Relaxed structures: SnGeSe2

In a sheet of SnGeSe2, a fraction x of the Se atoms was replaced by S. Every composition used one cell of 8 atoms with 4 of these sites, and the atoms and the in-plane lattice relaxed.

A sheet of SnGeSe2, relaxed in rev-vdW-DF2 (VASP):
8
Lattice="4.0571 0 0 0 4.438 0 0 0 21.6495" pbc="T T F"
Ge 1.014 2.663 6.609
Se 3.043 4.383 6.666
Se 1.014 2.286 9.138
Sn 3.043 0.36 9.391
Sn 1.014 4.078 12.258
Se 3.043 2.152 12.511
Se 1.014 0.055 14.983
Ge 3.043 1.775 15.04

A sheet of Sn2Ge2Se3S, relaxed in rev-vdW-DF2 (VASP):
8
Lattice="4.0155 0 0 0 4.3929 0 0 0 21.3148" pbc="T T F"
Ge 1.004 2.583 6.548
Se 3.012 4.323 6.552
S 1.004 2.246 8.94
Sn 3.012 0.464 9.244
Sn 1.004 4.048 12.04
Se 3.012 2.117 12.308
Se 1.004 0.033 14.78
Ge 3.012 1.759 14.847

A sheet of SnGeSeS, relaxed in rev-vdW-DF2 (VASP):
8
Lattice="3.9278 0 0 0 4.4825 0 0 0 21.2052" pbc="T T F"
Ge 0.982 2.836 6.364
S 2.946 4.417 6.575
Se 0.982 2.322 8.876
Sn 2.946 0.369 9.162
Sn 0.982 4.114 12.043
Se 2.946 2.161 12.329
S 0.982 0.065 14.63
Ge 2.946 1.646 14.841

A sheet of Sn2Ge2SeS3, relaxed in rev-vdW-DF2 (VASP):
8
Lattice="3.8897 0 0 0 4.4199 0 0 0 21.0956" pbc="T T F"
Ge 0.972 2.802 6.325
S 2.917 4.387 6.543
Se 0.972 2.307 8.849
Sn 2.917 0.349 9.147
Sn 0.972 3.943 11.975
S 2.917 2.138 12.317
S 0.972 0.075 14.529
Ge 2.917 1.679 14.697

A sheet of SnGeS2, relaxed in rev-vdW-DF2 (VASP):
8
Lattice="3.8616 0 0 0 4.3141 0 0 0 20.986" pbc="T T F"
Ge 0.965 2.667 6.361
S 2.896 4.277 6.524
S 0.965 2.253 8.755
Sn 2.896 0.435 9.1
Sn 0.965 3.879 11.886
S 2.896 2.061 12.231
S 0.965 0.037 14.462
Ge 2.896 1.647 14.625
